Relaxed structures: Cs2AsF5

In Cs2AsF5, every Cs atom was replaced by Na, K, Rb or Tl. Each began in the structure of Cs2AsF5, and the atoms and the lattice relaxed within its symmetry.

Cs2AsF5 (I4mm), relaxed in r2SCAN (our DFT code):
{"group": "I4mm", "cell": {"a": 6.607, "c": 8.31}, "sites": [["As", "2a", 0, 0, 0.7694], ["Cs", "4b", 0, 0.5, 0.4987], ["F", "2a", 0, 0, 0.5558], ["F", "8c", 0.2082, 0.2082, 0.7423]]}

Cs2AsF5 (I4mm), relaxed in LDA (our DFT code):
{"group": "I4mm", "cell": {"a": 6.39, "c": 7.983}, "sites": [["As", "2a", 0, 0, 0.7711], ["Cs", "4b", 0, 0.5, 0.4993], ["F", "2a", 0, 0, 0.5487], ["F", "8c", 0.2141, 0.2141, 0.7433]]}

Cs2AsF5 (I4mm), relaxed in rSCAN (GPAW):
{"group": "I4mm", "cell": {"a": 6.577, "c": 8.304}, "sites": [["As", "2a", 0, 0, 0.7697], ["Cs", "4b", 0, 0.5, 0.4986], ["F", "2a", 0, 0, 0.5546], ["F", "8c", 0.2092, 0.2092, 0.7425]]}

Cs2AsF5 (I4mm), relaxed in SCAN+rVV10 (VASP):
{"group": "I4mm", "cell": {"a": 6.496, "c": 8.203}, "sites": [["As", "2a", 0, 0, 0.7709], ["Cs", "4b", 0, 0.5, 0.498], ["F", "2a", 0, 0, 0.5531], ["F", "8c", 0.2117, 0.2117, 0.7429]]}

Na2AsF5 (I4mm), unstable to distortion according to a learned potential, relaxed in PBEsol (GPAW):
{"group": "I4mm", "cell": {"a": 5.758, "c": 6.636}, "sites": [["As", "2a", 0, 0, 0.7797], ["F", "2a", 0, 0, 0.5113], ["F", "8c", 0.2388, 0.2388, 0.7408], ["Na", "4b", 0, 0.5, 0.0188]]}

Na2AsF5 (I4mm), unstable to distortion according to a learned potential, relaxed in r2SCAN (our DFT code):
{"group": "I4mm", "cell": {"a": 5.711, "c": 6.537}, "sites": [["As", "2a", 0, 0, 0.7831], ["F", "2a", 0, 0, 0.5153], ["F", "8c", 0.2389, 0.2389, 0.7416], ["Na", "4b", 0, 0.5, 0.0134]]}

Na2AsF5 (I4mm), unstable to distortion according to a learned potential, relaxed in LDA (our DFT code):
{"group": "I4mm", "cell": {"a": 5.594, "c": 6.346}, "sites": [["As", "2a", 0, 0, 0.7857], ["F", "2a", 0, 0, 0.5099], ["F", "8c", 0.2426, 0.2426, 0.7425], ["Na", "4b", 0, 0.5, 0.0131]]}

Na2AsF5 (I4mm), unstable to distortion according to a learned potential, relaxed in rSCAN (GPAW):
{"group": "I4mm", "cell": {"a": 5.694, "c": 6.507}, "sites": [["As", "2a", 0, 0, 0.7846], ["F", "2a", 0, 0, 0.5139], ["F", "8c", 0.2397, 0.2397, 0.7427], ["Na", "4b", 0, 0.5, 0.0112]]}

Na2AsF5 (I4mm), unstable to distortion according to a learned potential, relaxed in SCAN+rVV10 (VASP):
{"group": "I4mm", "cell": {"a": 5.638, "c": 6.388}, "sites": [["As", "2a", 0, 0, 0.7874], ["F", "2a", 0, 0, 0.512], ["F", "8c", 0.2417, 0.2417, 0.7429], ["Na", "4b", 0, 0.5, 0.0103]]}

K2AsF5 (I4mm), relaxed in PBEsol (GPAW):
{"group": "I4mm", "cell": {"a": 6.104, "c": 7.321}, "sites": [["As", "2a", 0, 0, 0.7751], ["F", "2a", 0, 0, 0.5301], ["F", "8c", 0.2266, 0.2266, 0.7454], ["K", "4b", 0, 0.5, 0.0026]]}

K2AsF5 (I4mm), relaxed in r2SCAN (our DFT code):
{"group": "I4mm", "cell": {"a": 6.077, "c": 7.301}, "sites": [["As", "2a", 0, 0, 0.7767], ["F", "2a", 0, 0, 0.5348], ["F", "8c", 0.2258, 0.2258, 0.7444], ["K", "4b", 0, 0.5, 0.0014]]}

K2AsF5 (I4mm), relaxed in LDA (our DFT code):
{"group": "I4mm", "cell": {"a": 5.904, "c": 7.034}, "sites": [["As", "2a", 0, 0, 0.7785], ["F", "2a", 0, 0, 0.5275], ["F", "8c", 0.2312, 0.2312, 0.7454], ["K", "4b", 0, 0.5, 0.0021]]}

K2AsF5 (I4mm), relaxed in rSCAN (GPAW):
{"group": "I4mm", "cell": {"a": 6.045, "c": 7.261}, "sites": [["As", "2a", 0, 0, 0.7774], ["F", "2a", 0, 0, 0.5327], ["F", "8c", 0.2271, 0.2271, 0.7449], ["K", "4b", 0, 0.5, 0.0011]]}

K2AsF5 (I4mm), relaxed in SCAN+rVV10 (VASP):
{"group": "I4mm", "cell": {"a": 5.99, "c": 7.167}, "sites": [["As", "2a", 0, 0, 0.7788], ["F", "2a", 0, 0, 0.5309], ["F", "8c", 0.229, 0.229, 0.7451], ["K", "4b", 0, 0.5, 0.0009]]}

Rb2AsF5 (I4mm), relaxed in PBEsol (GPAW):
{"group": "I4mm", "cell": {"a": 6.317, "c": 7.724}, "sites": [["As", "2a", 0, 0, 0.7718], ["F", "2a", 0, 0, 0.5389], ["F", "8c", 0.2193, 0.2193, 0.7448], ["Rb", "4b", 0, 0.5, 0.0009]]}

Rb2AsF5 (I4mm), relaxed in r2SCAN (our DFT code):
{"group": "I4mm", "cell": {"a": 6.306, "c": 7.739}, "sites": [["As", "2a", 0, 0, 0.7732], ["F", "2a", 0, 0, 0.5444], ["F", "8c", 0.2179, 0.2179, 0.7436], ["Rb", "4b", 0, 0.5, 0.4997]]}

Rb2AsF5 (I4mm), relaxed in LDA (our DFT code):
{"group": "I4mm", "cell": {"a": 6.115, "c": 7.456}, "sites": [["As", "2a", 0, 0, 0.7748], ["F", "2a", 0, 0, 0.5372], ["F", "8c", 0.2235, 0.2235, 0.7447], ["Rb", "4b", 0, 0.5, 0.0005]]}

Rb2AsF5 (I4mm), relaxed in rSCAN (GPAW):
{"group": "I4mm", "cell": {"a": 6.275, "c": 7.709}, "sites": [["As", "2a", 0, 0, 0.7738], ["F", "2a", 0, 0, 0.5427], ["F", "8c", 0.219, 0.219, 0.744], ["Rb", "4b", 0, 0.5, 0.4997]]}

Rb2AsF5 (I4mm), relaxed in SCAN+rVV10 (VASP):
{"group": "I4mm", "cell": {"a": 6.211, "c": 7.618}, "sites": [["As", "2a", 0, 0, 0.7748], ["F", "2a", 0, 0, 0.5409], ["F", "8c", 0.2212, 0.2212, 0.7442], ["Rb", "4b", 0, 0.5, 0.4996]]}

Tl2AsF5 (I4mm), unstable to distortion according to a learned potential, relaxed in PBEsol (GPAW):
{"group": "I4mm", "cell": {"a": 6.3, "c": 7.602}, "sites": [["As", "2a", 0, 0, 0.7717], ["F", "2a", 0, 0, 0.5354], ["F", "8c", 0.2207, 0.2207, 0.7419], ["Tl", "4b", 0, 0.5, 0.0086]]}

Tl2AsF5 (I4mm), unstable to distortion according to a learned potential, relaxed in r2SCAN (our DFT code):
{"group": "I4mm", "cell": {"a": 6.303, "c": 7.724}, "sites": [["As", "2a", 0, 0, 0.772], ["F", "2a", 0, 0, 0.5428], ["F", "8c", 0.2184, 0.2184, 0.7403], ["Tl", "4b", 0, 0.5, 0.008]]}

Tl2AsF5 (I4mm), unstable to distortion according to a learned potential, relaxed in LDA (our DFT code):
{"group": "I4mm", "cell": {"a": 6.127, "c": 7.402}, "sites": [["As", "2a", 0, 0, 0.7751], ["F", "2a", 0, 0, 0.5361], ["F", "8c", 0.2239, 0.2239, 0.7424], ["Tl", "4b", 0, 0.5, 0.0055]]}

Tl2AsF5 (I4mm), unstable to distortion according to a learned potential, relaxed in rSCAN (GPAW):
{"group": "I4mm", "cell": {"a": 6.265, "c": 7.725}, "sites": [["As", "2a", 0, 0, 0.7722], ["F", "2a", 0, 0, 0.5416], ["F", "8c", 0.2197, 0.2197, 0.7399], ["Tl", "4b", 0, 0.5, 0.0092]]}

Tl2AsF5 (I4mm), unstable to distortion according to a learned potential, relaxed in SCAN+rVV10 (VASP):
{"group": "I4mm", "cell": {"a": 6.196, "c": 7.616}, "sites": [["As", "2a", 0, 0, 0.7742], ["F", "2a", 0, 0, 0.5403], ["F", "8c", 0.2222, 0.2222, 0.7414], ["Tl", "4b", 0, 0.5, 0.0058]]}

Rb2AsF5 (I4mm), held on the lattice of Cs2AsF5, relaxed in HSE06 (our DFT code):
{"group": "I4mm", "cell": {"a": 6.716, "c": 8.407}, "sites": [["As", "2a", 0, 0, 0.7616], ["F", "2a", 0, 0, 0.5515], ["F", "8c", 0.2049, 0.2049, 0.7359], ["Rb", "4b", 0, 0.5, 0.0175]]}

Rb2AsF5 (I4mm), held on the lattice of Cs2AsF5, relaxed in PBEsol (GPAW):
{"group": "I4mm", "cell": {"a": 6.585, "c": 8.231}, "sites": [["As", "2a", 0, 0, 0.7648], ["F", "2a", 0, 0, 0.5458], ["F", "8c", 0.2111, 0.2111, 0.7404], ["Rb", "4b", 0, 0.5, 0.0097]]}

Rb2AsF5 (I4mm), held on the lattice of Cs2AsF5, relaxed in r2SCAN (our DFT code):
{"group": "I4mm", "cell": {"a": 6.606, "c": 8.31}, "sites": [["As", "2a", 0, 0, 0.7663], ["F", "2a", 0, 0, 0.5529], ["F", "8c", 0.2087, 0.2087, 0.7396], ["Rb", "4b", 0, 0.5, 0.007]]}

Rb2AsF5 (I4mm), held on the lattice of Cs2AsF5, relaxed in LDA (our DFT code):
{"group": "I4mm", "cell": {"a": 6.391, "c": 7.983}, "sites": [["As", "2a", 0, 0, 0.7683], ["F", "2a", 0, 0, 0.546], ["F", "8c", 0.2145, 0.2145, 0.7414], ["Rb", "4b", 0, 0.5, 0.0058]]}

Rb2AsF5 (I4mm), held on the lattice of Cs2AsF5, relaxed in rSCAN (GPAW):
{"group": "I4mm", "cell": {"a": 6.577, "c": 8.305}, "sites": [["As", "2a", 0, 0, 0.7664], ["F", "2a", 0, 0, 0.5514], ["F", "8c", 0.2096, 0.2096, 0.7396], ["Rb", "4b", 0, 0.5, 0.0078]]}

Rb2AsF5 (I4mm), held on the lattice of Cs2AsF5, relaxed in SCAN+rVV10 (VASP):
{"group": "I4mm", "cell": {"a": 6.497, "c": 8.204}, "sites": [["As", "2a", 0, 0, 0.7686], ["F", "2a", 0, 0, 0.5509], ["F", "8c", 0.2122, 0.2122, 0.7414], ["Rb", "4b", 0, 0.5, 0.0032]]}
